Magnetic moments of AgMnFeF6 (P321)

The starting structure is that of NaMnFeF6 (P321), with Na replaced by Ag.

VASP relaxed the atoms and the lattice in PBE+U, with PBE PAW potentials (F, Mn_pv, Fe_pv, Ag), a 520 eV cutoff, Gaussian smearing of 0.05 eV, U = 3.9 eV on Mn d, U = 5.3 eV on Fe d and 3×3×4 k-points along the computed cell's own vectors. r2SCAN was run once at that geometry, with no U, from the same starting spins. The spins are collinear and spin–orbit coupling is left out, so no moment has an orbital part. An atom's moment is the part within a sphere round it, so the atoms' moments needn't add up to the cell's. In a test, such moments on V to Ni lay typically 0.2 to 0.4 μB from measured ordered moments. In a test, a search of spin orders like the one below ended with antiparallel spins for three in four known antiferromagnets, and with parallel ones for seven in eight ferromagnets.

Computing times, on virtual CPUs of a shared Intel Xeon server
Method | k-points | Work | Runs | Total CPU time
PBE+U (VASP) | 3×3×4 | 1 cell of 27 atoms, relaxed | 6 | 3.6 h
r2SCAN (VASP) | 3×3×4 | 1 cell of 27 atoms, fixed geometry | 1 | 4.3 h
A total includes any relaxation, mostly from another method's geometry, and further runs for band edges, spin states, other properties or references, whose cells and meshes can differ.

The PBE+U formation energy is against the pure elements, each relaxed by the same method but with no U on Mn or Fe. It includes the fitted corrections of Wang et al. (2021) that the Materials Project uses: −0.462 eV for each F, −1.668 eV for each Mn and −2.256 eV for each Fe. In a test on known compounds, such values lay typically 0.05 eV per atom from measured enthalpies, and over 0.18 in one case of ten. It doesn't show whether the crystal is stable against other compounds.

The crystal is trigonal (P321). Its 27-atom cell in extended XYZ format, in Å:
27
Lattice="9.3117 0 0 -4.6558 8.0642 0 0 0 5.27" pbc="T T T"
F -1.227 4.289 1.567
F 1.555 4.857 1.567
F 4.328 1.082 3.703
F -0.328 6.982 1.567
F 3.429 3.775 3.703
F 6.211 3.207 3.703
F -0.067 1.578 1.178
F 3.323 7.217 1.178
F 1.4 0.731 4.092
F -3.256 7.333 1.178
F 4.589 6.487 4.092
F 7.979 0.847 4.092
F 3.223 1.837 1.563
F 6.109 1.873 1.563
F -0.021 3.71 3.707
F 4.635 4.354 1.563
F -1.433 6.227 3.707
F 1.454 6.191 3.707
Mn 2.752 0 2.635
Mn -1.376 2.383 2.635
Mn 3.28 5.681 2.635
Fe 0 5.376 2.647
Fe 4.656 2.688 2.622
Fe 0 0 0
Ag 5.798 0 0
Ag -2.899 5.021 0
Ag 1.757 3.043 0

Spin moments in μB, in the same order of atoms:
PBE+U: −0.06 −0.06 −0.06 −0.06 −0.06 −0.06 −0.06 −0.06 −0.06 −0.06 −0.06 −0.06 −0.06 −0.06 −0.06 −0.06 −0.06 −0.06 4.66 4.66 4.66 −4.40 −4.40 −4.40 −0.02 −0.02 −0.02
r2SCAN: −0.08 −0.08 −0.08 −0.08 −0.08 −0.08 −0.07 −0.07 −0.07 −0.07 −0.07 −0.07 −0.07 −0.07 −0.07 −0.07 −0.07 −0.07 4.58 4.58 4.58 −4.24 −4.24 −4.23 −0.02 −0.02 −0.02

Property | Method and value
Net spin moment of the 27-atom cell | PBE+U gives 0.00 μB, r2SCAN gives 0.00 μB
Formation energy | PBE+U gives −2.456 eV/atom
Volume | PBE+U gives 14.66 Å³ per atom

In PBE+U the state given has antiparallel spins that cancel, and a gap at the computed k-points. Its spins started with sizes of 5 μB on Mn and 5 μB on Fe. The crystal was first relaxed from a start with parallel spins, and two other patterns of signs were then tried at that geometry. The lower lay 36 meV per atom of Fe or Mn below the first state, so it was relaxed in its turn and is the one given. The first had parallel spins, with a net moment of 30.00 μB for this cell. An order that wasn't tried may lie lower. The relaxation kept the symmetry of the atoms and their starting spins. Any distortions of under 0.02 Å were then averaged out.